Relaxed structures from a DFT study of interstitial Au in ZrO2 (P21/c)

They can include metastable forms and reference structures, such as a clean host or a free molecule. Learned potentials proposed many of the starting structures, and made any amorphous part.

A periodic cell (AuO96Zr48, charge +2, atomic moments summing to 0.9 μB), relaxed in r2SCAN:
145
Lattice="-4.2916 10.4506 -5.2504 -4.2916 -10.4506 -5.2504 -6.8758 0 10.5295" pbc="T T T"
Zr -7.973 0.205 -8.781
O -8.851 -1.334 -7.699
O -6.925 -4.339 -7.065
O -6.997 0.848 -7.02
Zr -10.44 -0.218 -6.692
Zr -8.107 -2.83 -6.327
Zr -8.119 2.438 -6.324
O -6.379 -1.733 -6.07
O -6.366 3.483 -6.075
O -4.527 -3.949 -5.371
O -4.535 1.271 -5.375
O -4.539 6.487 -5.359
O -4.561 -9.174 -5.315
O -9.674 1.27 -5.348
O -9.213 -1.27 -5.135
O -7.361 -3.47 -4.419
O -7.338 1.783 -4.424
O -7.386 6.965 -4.423
Zr -5.666 -7.589 -4.154
Zr -10.768 -2.439 -4.158
Zr -5.604 -2.403 -4.153
Zr -5.597 2.85 -4.143
Zr -5.681 8.035 -4.133
Zr -8.448 0.218 -3.79
Zr -8.547 -5.008 -3.713
Zr -3.381 -4.997 -3.725
Zr -3.384 0.217 -3.721
Zr -8.549 5.433 -3.707
Zr -3.385 5.45 -3.73
O -11.891 -0.85 -3.46
O -6.745 -0.845 -3.468
O -6.808 -6.07 -3.444
O -6.799 4.366 -3.442
O -10.038 1.333 -2.783
O -5.089 -9.053 -2.665
O -10.126 -3.89 -2.708
O -4.962 -3.883 -2.738
O -4.952 1.353 -2.736
O -4.956 6.582 -2.729
O -9.507 -1.398 -2.567
O -4.47 -6.561 -2.524
O -4.462 -1.349 -2.512
O -9.64 3.868 -2.502
O -4.469 3.894 -2.512
O -7.788 -4.381 -1.788
O -2.638 -4.359 -1.806
O -7.789 0.838 -1.8
O -2.633 0.876 -1.796
O -12.808 0.967 -1.846
O -7.798 6.085 -1.789
Zr -10.916 -0.206 -1.701
Zr -6.049 -5.443 -1.519
Zr -6.04 -0.221 -1.514
Zr -6.047 5.018 -1.525
Zr -8.93 -2.862 -1.078
Zr -3.833 -2.837 -1.103
Zr -8.915 2.414 -1.099
Zr -3.83 2.399 -1.097
Zr -8.999 7.6 -1.088
O -12.308 -1.815 -0.906
O -7.236 -6.98 -0.813
O -7.213 -1.762 -0.82
O -2.1 -1.756 -0.819
O -7.211 3.485 -0.809
O -2.09 3.492 -0.822
O -7.26 8.669 -0.807
O -10.541 -3.969 -0.08
O -5.403 -3.965 -0.102
O -10.478 1.279 -0.149
O -5.399 1.268 -0.106
O -10.561 6.489 -0.087
O -5.393 6.494 -0.1
Au -12.882 0.001 0.024
O -10.07 -6.502 0.139
O -4.911 -6.494 0.118
O -10.035 -1.277 0.083
O -4.906 -1.269 0.125
O -10.057 3.964 0.127
O -4.902 3.964 0.121
O -8.216 -8.719 0.837
O -13.353 -3.477 0.819
O -8.213 -3.493 0.84
O -8.205 1.755 0.838
O -3.091 1.762 0.838
O -8.229 6.967 0.842
O -13.456 1.817 0.954
Zr -6.49 -7.621 1.095
Zr -11.578 -2.487 1.121
Zr -6.474 -2.4 1.116
Zr -6.472 2.836 1.122
Zr -11.602 2.872 1.136
Zr -9.38 -5.026 1.546
Zr -9.381 0.221 1.518
Zr -4.265 0.221 1.533
Zr -9.396 5.446 1.543
O -7.671 -6.111 1.832
O -7.67 -0.876 1.815
O -2.516 -0.838 1.819
O -12.809 4.367 1.825
O -7.666 4.359 1.825
O -12.955 -0.967 1.894
O -10.967 -3.893 2.533
O -5.835 -3.895 2.531
O -11.008 1.326 2.496
O -5.843 1.349 2.531
O -10.982 6.577 2.543
O -10.539 -1.35 2.724
O -10.505 -6.558 2.765
O -5.352 -1.353 2.754
O -10.49 3.873 2.754
O -5.343 3.883 2.756
O -10.464 9.125 2.802
O -8.655 -4.365 3.471
O -3.56 0.846 3.486
O -8.672 0.855 3.453
O -8.664 6.085 3.472
Zr -6.919 -5.45 3.749
Zr -6.92 -0.217 3.74
Zr -6.924 4.998 3.743
Zr -12.091 -5.425 3.751
Zr -12.07 -0.206 3.771
Zr -12.076 5.005 3.755
Zr -9.893 -7.964 4.177
Zr -9.823 -2.825 4.173
Zr -9.828 2.389 4.168
Zr -4.701 2.403 4.171
Zr -9.871 7.579 4.162
O -8.119 -6.974 4.478
O -8.098 -1.74 4.454
O -8.095 3.464 4.451
O -6.263 1.258 5.174
O -10.931 -6.482 5.377
O -10.917 -1.258 5.375
O -5.77 -1.271 5.394
O -10.912 3.961 5.384
O -10.994 9.171 5.447
O -9.087 -3.463 6.097
O -9.083 1.74 6.094
Zr -7.353 -2.388 6.38
Zr -7.358 2.824 6.376
Zr -5.11 0.206 6.778
O -8.509 -0.855 7.096
O -8.527 4.364 7.077
O -6.641 1.35 7.825
Zr -7.8 -0.221 9.031

A periodic cell (AuO48Zr24, charge +1), relaxed in r2SCAN:
73
Lattice="6.0144 -5.2253 -5.2696 6.0144 5.2253 -5.2696 3.4302 0 10.5104" pbc="T T T"
O 8.547 0.899 -7.088
Zr 10.262 -0.21 -6.765
Zr 7.369 -2.822 -6.361
Zr 7.367 2.416 -6.405
O 9.073 -1.713 -6.041
O 10.921 1.285 -5.395
O 6.224 3.949 -5.187
O 6.258 -1.268 -5.137
O 11.417 -1.275 -5.136
O 8.11 -3.487 -4.456
O 8.088 1.752 -4.503
Zr 9.817 2.833 -4.198
Zr 9.81 -2.373 -4.148
Zr 12.04 0.23 -3.759
Zr 6.897 0.254 -3.769
O 8.606 -0.866 -3.455
O 10.498 1.348 -2.799
O 5.317 1.368 -2.754
O 5.335 -3.878 -2.749
O 5.818 -1.323 -2.521
O 10.907 -1.297 -2.484
O 5.823 3.909 -2.527
O 7.687 -4.311 -1.862
O 12.88 0.942 -1.933
O 7.682 0.962 -1.927
O 2.526 0.896 -1.826
Zr 9.328 -0.179 -1.558
Zr 4.25 -0.198 -1.54
Zr 14.584 -0.154 -1.536
Zr 6.48 -2.823 -1.133
Zr 6.462 2.397 -1.128
O 8.214 3.547 -0.861
O 3.069 -1.721 -0.845
O 8.177 -1.701 -0.805
O 13.145 -1.367 -0.576
O 10.12 1.298 -0.209
O 4.906 1.289 -0.109
O 5.389 -1.25 0.1
O 10.436 -1.241 0.159
O 7.352 1.598 0.618
O 7.226 -3.517 0.775
O 12.402 1.728 0.77
Zr 9.121 2.84 0.864
Zr 8.893 -2.386 1.146
Zr 0.9 0.229 1.523
Zr 6.031 0.201 1.496
Zr 11.256 0.22 1.515
O 2.628 -0.861 1.786
O 7.771 4.256 1.827
O 7.748 -0.871 1.858
O 12.895 -0.917 1.927
O 9.698 1.349 2.437
O 9.623 -3.873 2.519
O 4.487 1.376 2.527
O 4.953 -1.354 2.684
O 10.146 3.916 2.676
O 10.105 -1.35 2.756
Au 7.61 2.364 2.988
O 6.638 0.644 3.629
Zr 3.403 -0.181 3.668
Zr 8.563 -0.297 3.771
Zr 5.678 -2.829 4.077
Zr 5.397 2.498 4.31
O 7.419 -1.814 4.43
O 9.223 -3.947 5.144
O 9.173 1.279 5.102
O 3.957 1.278 5.185
O 4.601 -1.218 5.283
O 6.338 1.805 6.08
Zr 8.108 -2.397 6.373
Zr 8.089 2.89 6.378
Zr 5.204 0.24 6.786
O 6.933 -0.85 7.036

A periodic cell (AuO96Zr48, charge -2, atomic moments summing to 0.8 μB), relaxed in r2SCAN:
145
Lattice="-4.2916 10.4506 -5.2504 -4.2916 -10.4506 -5.2504 -6.8758 0 10.5295" pbc="T T T"
Zr -7.654 0.118 -9
O -8.809 -1.395 -7.776
O -6.959 -4.392 -7.045
O -7.06 0.629 -6.862
Zr -10.35 -0.213 -6.79
Zr -8.122 -2.848 -6.341
Zr -8.175 2.357 -6.33
O -6.346 -1.844 -6.067
O -6.383 3.474 -6.087
O -4.595 -9.171 -5.365
O -4.527 -3.937 -5.363
O -4.539 1.276 -5.36
O -4.548 6.472 -5.366
O -9.735 1.23 -5.329
O -9.218 -1.292 -5.118
O -7.378 -3.48 -4.418
O -7.391 1.76 -4.388
O -7.395 6.942 -4.437
Zr -5.653 2.825 -4.157
Zr -5.664 8.025 -4.155
Zr -5.609 -7.637 -4.14
Zr -5.635 -2.404 -4.145
Zr -10.803 -2.33 -4.09
Zr -8.568 -4.99 -3.72
Zr -3.381 -4.955 -3.735
Zr -8.572 0.199 -3.706
Zr -3.395 0.221 -3.722
Zr -8.583 5.411 -3.721
Zr -3.397 5.432 -3.728
O -6.824 4.368 -3.454
O -6.87 -6.099 -3.449
O -6.812 -0.879 -3.444
O -12.056 -0.871 -3.343
O -5.115 -9.161 -2.707
O -4.971 -3.86 -2.737
O -10.16 -3.849 -2.722
O -4.971 1.342 -2.746
O -10.064 1.353 -2.725
O -4.982 6.546 -2.741
O -4.605 -6.502 -2.472
O -9.69 -1.303 -2.479
O -4.476 -1.341 -2.515
O -9.649 3.884 -2.498
O -4.498 3.874 -2.527
O -12.667 1.411 -2.331
O -2.668 -4.386 -1.783
O -7.842 -4.312 -1.805
O -7.76 0.856 -1.795
O -2.651 0.859 -1.805
O -7.805 6.096 -1.792
Zr -6.127 -5.442 -1.507
Zr -6.052 -0.234 -1.527
Zr -6.055 5.021 -1.528
Zr -11.517 -0.068 -1.426
Zr -9.041 -2.773 -1.095
Zr -3.842 -2.841 -1.1
Zr -8.927 2.384 -1.148
Zr -3.822 2.399 -1.105
Zr -8.978 7.629 -1.094
O -7.296 -6.94 -0.809
O -12.338 -1.863 -0.826
O -2.117 -1.759 -0.845
O -7.266 -1.742 -0.812
O -7.204 3.463 -0.848
O -2.096 3.473 -0.831
O -7.286 8.752 -0.766
O -12.307 3.467 -0.722
O -13.245 0.526 -0.204
O -10.554 -3.974 -0.086
O -5.428 -3.97 -0.103
O -10.485 1.32 -0.107
O -5.401 1.258 -0.125
O -5.424 6.501 -0.104
O -10.06 -6.505 0.123
O -4.932 -1.291 0.099
O -4.917 3.967 0.102
O -9.917 4.052 0.077
O -4.981 -6.528 0.156
O -10.103 -1.246 0.176
O -8.149 -8.852 0.538
O -3.084 1.743 0.799
O -8.225 1.764 0.836
O -8.231 7.006 0.844
O -13.4 -3.481 0.862
O -8.25 -3.472 0.853
Zr -6.559 -7.677 1.132
Zr -11.632 -2.418 1.137
Zr -6.506 -2.416 1.1
Zr -6.499 2.843 1.089
Zr -11.307 2.869 1.103
Zr -9.396 0.198 1.546
Zr -4.253 0.214 1.495
Zr -9.416 -5.029 1.551
Zr -9.378 5.508 1.555
O -12.621 4.633 1.749
O -7.703 -6.126 1.844
O -7.663 -0.863 1.808
O -2.557 -0.923 1.794
Au -13.764 2.603 1.787
O -7.663 4.385 1.804
O -12.82 -0.95 1.915
O -10.987 -3.895 2.539
O -5.847 -3.89 2.522
O -10.956 1.332 2.542
O -5.851 1.343 2.485
O -10.955 6.631 2.559
O -10.501 -6.59 2.745
O -5.354 -1.359 2.732
O -5.367 3.901 2.72
O -10.475 -1.359 2.777
O -10.427 3.893 2.776
O -10.472 9.147 2.766
O -3.517 0.863 3.35
O -8.67 -4.372 3.494
O -8.646 0.861 3.476
O -8.665 6.071 3.488
Zr -6.918 -0.226 3.723
Zr -6.921 5.009 3.745
Zr -12.062 -5.462 3.754
Zr -6.922 -5.44 3.761
Zr -12.112 -0.239 3.788
Zr -12.072 5.025 3.754
Zr -4.69 2.38 4.078
Zr -9.714 -8.159 4.216
Zr -9.841 -2.818 4.172
Zr -9.824 2.384 4.197
Zr -9.839 7.637 4.182
O -8.099 -1.743 4.438
O -8.094 3.478 4.457
O -6.285 1.291 5.121
O -6.272 -3.917 5.164
O -5.787 -1.249 5.35
O -10.967 -6.415 5.359
O -10.94 -1.25 5.398
O -10.928 3.948 5.384
O -10.995 9.122 5.374
O -9.126 -3.381 6.132
O -9.083 1.75 6.108
Zr -7.343 -2.364 6.379
Zr -7.336 2.84 6.388
Zr -5.129 0.29 6.709
O -8.514 -0.833 7.07
O -8.537 4.352 7.072
O -6.664 1.311 7.791
Zr -7.772 -0.209 9.016

A periodic cell (AuO48Zr24, charge +3), relaxed in HSE06:
73
Lattice="6.0144 -5.2253 -5.2696 6.0144 5.2253 -5.2696 3.4302 0 10.5104" pbc="T T T"
O 8.493 0.89 -7.075
Zr 10.163 -0.228 -6.733
O 9.034 -1.756 -6.042
O 10.938 1.261 -5.35
O 6.261 -1.263 -5.201
O 11.405 -1.269 -5.139
O 6.179 3.954 -5.101
O 8.166 1.756 -4.508
O 8.084 -3.535 -4.417
Zr 9.919 -2.366 -4.152
Zr 9.943 2.715 -4.167
Zr 7.038 0.227 -3.818
Zr 12.127 0.192 -3.73
Zr 6.588 -5.032 -3.548
O 8.708 -0.89 -3.476
O 5.445 1.34 -2.823
O 10.535 1.317 -2.755
O 5.226 -3.836 -2.67
O 5.961 -1.39 -2.612
O 10.999 -1.362 -2.522
O 5.741 3.883 -2.459
O 7.688 0.847 -1.856
O 7.621 -4.396 -1.833
O 12.847 0.874 -1.83
Zr 4.597 -0.196 -1.732
O 2.641 0.9 -1.748
Zr 9.418 -0.231 -1.528
Zr 14.54 -0.223 -1.533
Zr 6.538 -2.844 -1.067
Zr 6.566 2.406 -1.106
O 3.101 -1.689 -0.862
O 8.264 3.499 -0.868
O 8.252 -1.766 -0.828
O 5.008 1.268 -0.179
O 10.081 1.27 -0.145
O 5.427 -1.285 0.05
Au 2.587 0.001 -0.005
O 10.55 -1.271 0.105
O 7.263 -3.495 0.811
O 7.274 1.758 0.788
O 12.381 1.761 0.784
Zr 8.986 -2.394 1.086
Zr 8.993 2.831 1.076
Zr 6.091 0.221 1.493
Zr 11.213 0.23 1.488
O 2.531 -0.899 1.737
O 7.784 -0.874 1.788
O 12.941 -0.852 1.818
O 7.833 4.352 1.818
O 9.717 -3.872 2.532
O 4.465 1.324 2.47
O 9.632 1.36 2.481
O 4.9 -1.354 2.696
O 10.095 -1.318 2.715
O 10.15 3.9 2.761
O 6.784 0.874 3.409
Zr 3.411 -0.18 3.729
Zr 8.504 -0.193 3.689
Zr 5.63 -2.833 4.143
Zr 10.688 -2.716 4.127
Zr 10.712 2.365 4.113
Zr 5.622 2.393 4.153
O 7.352 -1.73 4.419
O 7.341 3.467 4.442
O 4.051 1.252 5.133
O 9.226 1.267 5.099
O 9.19 -3.943 5.178
O 4.55 -1.253 5.366
O 6.354 1.721 6.095
Zr 8.079 -2.384 6.295
Zr 8.05 2.818 6.336
Zr 5.19 0.178 6.77
O 6.994 -0.835 7.066

A periodic cell (AuO48Zr24, charge +2, net moment 1 μB), relaxed in HSE06:
73
Lattice="6.0144 -5.2253 -5.2696 6.0144 5.2253 -5.2696 3.4302 0 10.5104" pbc="T T T"
O 8.488 0.853 -7.077
Zr 10.179 -0.231 -6.734
Zr 7.283 -2.747 -6.378
Zr 7.32 2.369 -6.403
O 9.042 -1.752 -6.039
O 10.94 1.255 -5.349
O 6.26 -1.257 -5.202
O 11.4 -1.271 -5.133
O 6.188 3.951 -5.1
O 8.158 1.751 -4.511
O 8.031 -3.439 -4.363
Zr 9.918 2.746 -4.172
Zr 9.881 -2.37 -4.148
Zr 7.021 0.229 -3.817
Zr 12.112 0.196 -3.73
Zr 6.644 -5.032 -3.54
O 8.713 -0.853 -3.473
O 5.44 1.34 -2.826
O 10.53 1.331 -2.757
O 5.242 -3.846 -2.675
O 5.944 -1.382 -2.607
O 10.988 -1.358 -2.521
O 5.746 3.883 -2.455
O 7.688 0.862 -1.851
O 2.656 0.972 -1.875
O 7.623 -4.391 -1.799
O 12.837 0.865 -1.824
Zr 4.543 -0.196 -1.742
Zr 9.413 -0.222 -1.528
Zr 14.545 -0.222 -1.532
Zr 6.521 -2.835 -1.066
Zr 6.554 2.405 -1.098
O 3.155 -1.787 -0.917
O 8.244 -1.759 -0.83
O 8.246 3.502 -0.814
O 4.998 1.272 -0.181
O 10.082 1.271 -0.144
Au 2.587 0.001 -0.005
O 5.427 -1.276 0.058
O 10.549 -1.272 0.104
O 7.253 -3.484 0.821
O 7.271 1.752 0.798
O 12.387 1.757 0.789
Zr 8.982 -2.395 1.086
Zr 8.993 2.836 1.088
Zr 6.085 0.22 1.492
Zr 11.217 0.22 1.488
O 7.794 -0.867 1.784
O 12.941 -0.865 1.812
O 7.824 4.353 1.823
O 2.516 -0.973 1.864
O 9.689 -3.877 2.527
O 4.464 1.322 2.471
O 9.643 1.357 2.481
O 4.927 -1.35 2.702
O 10.101 -1.333 2.717
O 10.153 3.902 2.759
O 6.792 0.871 3.405
Zr 3.404 -0.21 3.732
Zr 8.518 -0.197 3.69
Zr 5.634 -2.832 4.143
Zr 5.623 2.388 4.142
O 7.363 -1.742 4.409
O 7.345 3.472 4.431
O 4.051 1.257 5.135
O 9.231 1.27 5.092
O 9.19 -3.951 5.17
O 4.551 -1.259 5.364
O 6.371 1.721 6.042
Zr 8.095 -2.392 6.295
Zr 8.062 2.819 6.327
Zr 5.198 0.209 6.767
O 6.993 -0.837 7.029

A periodic cell (AuO48Zr24, charge +1), relaxed in HSE06:
73
Lattice="6.0144 -5.2253 -5.2696 6.0144 5.2253 -5.2696 3.4302 0 10.5104" pbc="T T T"
O 8.494 0.822 -7.104
Zr 10.21 -0.227 -6.783
Zr 7.337 -2.814 -6.382
Zr 7.364 2.388 -6.402
O 9.08 -1.761 -6.062
O 10.956 1.241 -5.389
O 6.239 -1.236 -5.212
O 11.393 -1.272 -5.132
O 6.226 3.954 -5.142
O 8.145 1.705 -4.538
O 7.898 -3.242 -4.326
Zr 9.892 2.753 -4.24
Zr 9.826 -2.25 -4.111
Zr 6.932 0.248 -3.797
Zr 6.712 -5.036 -3.66
Zr 12.111 0.222 -3.745
O 8.696 -0.759 -3.468
O 5.37 1.332 -2.801
O 10.538 1.366 -2.775
O 5.278 -3.881 -2.732
O 5.874 -1.378 -2.615
O 10.973 -1.29 -2.512
O 5.76 3.879 -2.492
O 7.669 -4.395 -1.863
O 7.672 0.904 -1.855
O 12.845 0.883 -1.851
O 2.557 0.873 -1.833
Zr 4.33 -0.291 -1.709
Zr 14.553 -0.233 -1.557
Zr 9.4 -0.182 -1.527
Zr 6.529 -2.836 -1.125
Zr 6.506 2.393 -1.107
O 3.151 -1.85 -0.945
O 8.257 -1.754 -0.868
O 8.194 3.506 -0.778
O 4.929 1.231 -0.17
O 10.074 1.279 -0.149
O 5.498 -1.334 0.044
O 10.546 -1.272 0.098
Au 3.225 0.259 0.674
O 7.28 -3.508 0.768
O 7.242 1.724 0.78
O 12.395 1.741 0.768
Zr 8.989 -2.405 1.071
Zr 8.974 2.821 1.095
Zr 6.101 0.195 1.523
Zr 11.223 0.21 1.487
O 7.803 -0.883 1.783
O 12.946 -0.873 1.782
O 7.793 4.331 1.82
O 2.431 -1.141 1.925
O 9.652 -3.886 2.498
O 9.644 1.339 2.476
O 4.526 1.428 2.526
O 10.119 -1.361 2.714
O 4.918 -1.317 2.718
O 10.123 3.882 2.727
O 6.821 0.864 3.413
Zr 8.554 -0.209 3.694
Zr 3.381 -0.25 3.769
Zr 5.639 -2.828 4.134
Zr 5.626 2.398 4.141
O 7.361 -1.747 4.394
O 7.351 3.477 4.421
O 9.186 -3.971 5.125
O 4.051 1.246 5.136
O 9.216 1.283 5.101
O 4.519 -1.275 5.366
O 6.365 1.733 6.044
Zr 8.119 -2.404 6.276
Zr 8.079 2.81 6.32
Zr 5.184 0.219 6.778
O 6.944 -0.87 6.988

A periodic cell (AuO48Zr24, net moment 1 μB), relaxed in HSE06:
73
Lattice="6.0144 -5.2253 -5.2696 6.0144 5.2253 -5.2696 3.4302 0 10.5104" pbc="T T T"
O 8.486 0.797 -7.107
Zr 10.208 -0.223 -6.77
Zr 7.322 -2.816 -6.379
Zr 7.363 2.372 -6.404
O 9.079 -1.779 -6.067
O 10.955 1.252 -5.396
O 6.234 -1.239 -5.211
O 11.394 -1.249 -5.135
O 6.223 3.929 -5.135
O 8.14 1.685 -4.562
O 7.863 -3.208 -4.299
Zr 9.852 2.815 -4.245
Zr 9.839 -2.275 -4.136
Zr 6.936 0.237 -3.799
Zr 12.097 0.236 -3.751
Zr 6.708 -5.079 -3.633
O 8.708 -0.769 -3.478
O 8.377 3.952 -3.191
O 5.384 1.332 -2.818
O 10.54 1.38 -2.778
O 5.272 -3.882 -2.728
O 5.873 -1.369 -2.6
O 10.981 -1.299 -2.518
O 5.728 3.874 -2.481
O 7.668 -4.394 -1.862
O 2.558 0.918 -1.886
O 7.704 0.913 -1.875
O 12.838 0.885 -1.842
Zr 4.322 -0.249 -1.655
Zr 14.545 -0.231 -1.552
Zr 9.413 -0.186 -1.544
Zr 6.515 -2.831 -1.134
Zr 6.557 2.409 -1.124
O 3.153 -1.891 -0.979
O 8.26 -1.753 -0.876
O 8.197 3.554 -0.689
O 5.088 1.281 -0.201
O 10.083 1.277 -0.151
O 5.517 -1.332 0.041
O 10.55 -1.273 0.091
Au 3.111 0.287 0.648
O 7.28 -3.507 0.764
O 7.301 1.722 0.798
O 12.397 1.744 0.777
Zr 8.984 -2.405 1.062
Zr 8.983 2.837 1.116
Zr 6.089 0.209 1.48
Zr 11.225 0.208 1.481
O 7.8 -0.887 1.776
O 12.94 -0.88 1.774
O 7.785 4.34 1.843
O 9.639 -3.89 2.495
O 9.654 1.334 2.48
O 4.524 1.416 2.509
O 10.114 -1.367 2.711
O 4.931 -1.304 2.711
O 10.126 3.889 2.737
O 6.818 0.865 3.401
Zr 8.542 -0.213 3.685
Zr 3.377 -0.266 3.751
Zr 5.633 -2.821 4.131
Zr 5.625 2.391 4.128
O 7.362 -1.749 4.4
O 7.348 3.474 4.421
O 9.187 -3.985 5.128
O 4.052 1.249 5.129
O 9.204 1.271 5.093
O 4.544 -1.277 5.362
O 6.37 1.724 6.02
Zr 8.118 -2.393 6.301
Zr 8.076 2.797 6.324
Zr 5.19 0.222 6.77
O 6.946 -0.862 7.002

A periodic cell (AuO48Zr24, charge -1), relaxed in HSE06:
73
Lattice="6.0144 -5.2253 -5.2696 6.0144 5.2253 -5.2696 3.4302 0 10.5104" pbc="T T T"
O 8.479 0.857 -7.075
Zr 10.238 -0.22 -6.816
Zr 7.371 -2.91 -6.39
Zr 7.322 2.424 -6.406
O 9.048 -1.771 -6.052
O 10.872 1.243 -5.353
O 11.444 -1.281 -5.215
O 6.148 -1.138 -5.186
O 6.197 4.01 -5.178
O 8.026 1.845 -4.474
Zr 9.983 -2.513 -4.32
Zr 9.814 2.845 -4.14
Zr 12.048 0.215 -3.752
Zr 6.894 0.349 -3.802
O 8.874 -0.556 -3.623
Au 7.575 -2.304 -3.394
O 5.355 1.392 -2.825
O 5.179 -3.943 -2.704
O 10.52 1.376 -2.737
O 10.979 -1.38 -2.574
O 5.782 3.882 -2.552
O 5.592 -1.286 -2.418
O 2.578 1.075 -2.141
O 7.666 0.86 -1.876
O 12.817 0.875 -1.856
O 7.571 -4.537 -1.67
Zr 9.409 -0.206 -1.585
Zr 14.543 -0.201 -1.573
Zr 4.08 -0.157 -1.498
Zr 6.53 2.41 -1.187
Zr 6.405 -2.862 -1.071
O 3.014 -1.714 -0.797
O 8.163 -1.693 -0.807
O 8.257 3.406 -0.82
O 5.043 1.276 -0.2
O 10.065 1.244 -0.15
O 10.528 -1.283 0.069
O 5.331 -1.287 0.166
O 2.492 1.057 0.286
O 7.205 -3.476 0.812
O 7.249 1.723 0.79
O 12.387 1.709 0.789
Zr 8.96 -2.394 1.058
Zr 8.948 2.819 1.083
Zr 6.085 0.18 1.5
Zr 11.186 0.201 1.502
Zr 0.955 0.277 1.545
O 7.78 -0.908 1.816
O 12.868 -0.925 1.815
O 7.765 4.349 1.779
O 2.585 -0.972 1.923
O 4.497 1.294 2.447
O 9.609 -3.905 2.457
O 9.624 1.334 2.466
O 10.096 -1.373 2.71
O 10.087 3.893 2.715
O 4.963 -1.347 2.754
O 6.819 0.878 3.382
Zr 3.362 -0.253 3.734
Zr 8.531 -0.222 3.703
Zr 5.63 2.383 4.095
Zr 5.627 -2.832 4.156
O 7.321 3.527 4.4
O 7.321 -1.728 4.451
O 9.216 -3.91 5.099
O 4.036 1.282 5.086
O 9.187 1.34 5.069
O 4.5 -1.283 5.348
O 6.408 1.702 5.913
Zr 8.089 2.872 6.304
Zr 8.086 -2.385 6.384
Zr 5.18 0.244 6.682
O 6.815 -0.916 7.068

A periodic cell (AuO48Zr24, charge -2, net moment 1 μB), relaxed in HSE06:
73
Lattice="6.0144 -5.2253 -5.2696 6.0144 5.2253 -5.2696 3.4302 0 10.5104" pbc="T T T"
O 8.479 0.849 -7.076
Zr 10.267 -0.205 -6.823
Zr 7.322 2.412 -6.406
Zr 7.412 -2.884 -6.332
O 9.119 -1.779 -6.152
O 10.868 1.246 -5.349
O 11.47 -1.261 -5.233
O 6.13 -1.127 -5.18
O 6.202 4 -5.189
O 8.019 1.83 -4.473
Zr 9.945 -2.51 -4.334
Zr 9.816 2.831 -4.141
Zr 12.049 0.21 -3.761
Zr 6.886 0.328 -3.78
O 8.852 -0.552 -3.597
Au 7.573 -2.389 -3.412
O 5.352 1.407 -2.826
O 5.182 -3.925 -2.715
O 10.522 1.376 -2.737
O 10.98 -1.365 -2.563
O 5.797 3.889 -2.571
O 5.579 -1.245 -2.424
O 2.575 1.087 -2.156
O 7.659 0.864 -1.863
O 12.814 0.871 -1.846
O 7.578 -4.548 -1.672
Zr 9.402 -0.211 -1.588
Zr 14.553 -0.188 -1.572
Zr 4.05 -0.143 -1.484
Zr 6.519 2.419 -1.178
Zr 6.414 -2.823 -1.069
O 3.02 -1.744 -0.807
O 8.17 -1.671 -0.765
O 8.262 3.398 -0.817
O 5.051 1.268 -0.209
O 10.065 1.242 -0.149
O 10.537 -1.286 0.078
O 5.318 -1.275 0.177
O 2.517 0.949 0.24
O 7.212 -3.479 0.826
O 7.256 1.723 0.795
O 12.376 1.725 0.795
Zr 8.957 -2.389 1.079
Zr 8.947 2.821 1.083
Zr 0.965 0.248 1.535
Zr 6.066 0.201 1.504
Zr 11.19 0.199 1.502
O 7.765 -0.903 1.825
O 12.891 -0.893 1.775
O 7.773 4.353 1.777
O 2.582 -1.003 1.934
O 9.596 -3.91 2.466
O 4.48 1.272 2.471
O 9.622 1.336 2.466
O 10.093 -1.364 2.714
O 10.091 3.891 2.716
O 4.967 -1.354 2.755
O 6.818 0.889 3.382
Zr 3.363 -0.249 3.734
Zr 8.527 -0.221 3.701
Zr 5.623 2.391 4.092
Zr 5.624 -2.834 4.155
O 7.317 -1.728 4.447
O 7.328 3.522 4.386
O 9.202 -3.914 5.115
O 4.032 1.289 5.097
O 9.182 1.337 5.069
O 4.499 -1.278 5.347
O 6.405 1.71 5.909
Zr 8.088 2.873 6.297
Zr 8.083 -2.377 6.391
Zr 5.168 0.255 6.689
O 6.799 -0.911 7.065

A periodic cell (AuO48Zr24, charge -3), relaxed in HSE06:
73
Lattice="6.0144 -5.2253 -5.2696 6.0144 5.2253 -5.2696 3.4302 0 10.5104" pbc="T T T"
O 8.428 0.782 -7.027
Zr 10.265 -0.197 -6.781
Zr 7.317 2.384 -6.354
Zr 7.483 -2.928 -6.31
O 9.177 -1.783 -6.039
O 10.867 1.275 -5.31
O 6.2 -1.188 -5.194
O 11.565 -1.166 -5.248
O 6.132 3.896 -5.149
O 8.013 1.807 -4.398
Zr 10.17 -2.348 -4.216
Zr 4.717 -2.368 -4.065
Zr 9.809 2.818 -4.138
Zr 12.115 0.313 -3.758
Zr 6.892 0.215 -3.715
Au 7.699 -2.613 -3.524
O 8.843 -0.622 -3.527
O 5.415 1.405 -2.8
O 5.066 -3.913 -2.66
O 10.532 1.391 -2.712
O 11.055 -1.307 -2.564
O 5.788 3.886 -2.555
O 5.507 -1.168 -2.37
O 2.78 1.424 -2.375
O 7.67 0.834 -1.797
O 12.853 0.941 -1.85
O 7.522 -4.521 -1.678
Zr 9.42 -0.196 -1.553
Zr 14.572 -0.191 -1.526
Zr 3.869 -0.084 -1.472
Zr 6.345 -2.757 -1.151
Zr 6.514 2.396 -1.192
O 8.213 -1.717 -0.855
O 8.267 3.397 -0.863
O 3.082 -1.888 -0.822
O 2.073 0.464 -0.334
O 4.954 1.317 -0.164
O 10.064 1.267 -0.127
O 10.546 -1.268 0.075
O 5.317 -1.256 0.203
O 7.229 -3.421 0.802
O 12.364 1.74 0.825
O 7.218 1.764 0.778
Zr 8.974 -2.382 1.056
Zr 8.949 2.841 1.092
Zr 0.882 0.182 1.49
Zr 6.071 0.187 1.495
Zr 11.203 0.211 1.527
O 7.783 -0.892 1.784
O 12.877 -0.927 1.805
O 7.798 4.383 1.78
O 2.622 -0.894 1.863
O 9.642 -3.927 2.479
O 4.534 1.347 2.468
O 9.618 1.349 2.471
O 10.08 -1.379 2.701
O 4.958 -1.319 2.783
O 10.086 3.879 2.757
O 6.867 0.906 3.317
Zr 3.297 -0.203 3.712
Zr 8.557 -0.241 3.71
Zr 5.661 2.373 4.07
Zr 5.634 -2.795 4.196
O 7.298 3.549 4.407
O 7.303 -1.663 4.499
O 4.028 1.312 5.086
O 9.182 1.268 5.096
O 9.091 -3.929 5.155
O 4.468 -1.245 5.37
O 6.457 1.587 5.759
Zr 8.037 2.796 6.349
Zr 5.166 0.286 6.694
O 6.728 -0.897 7.148
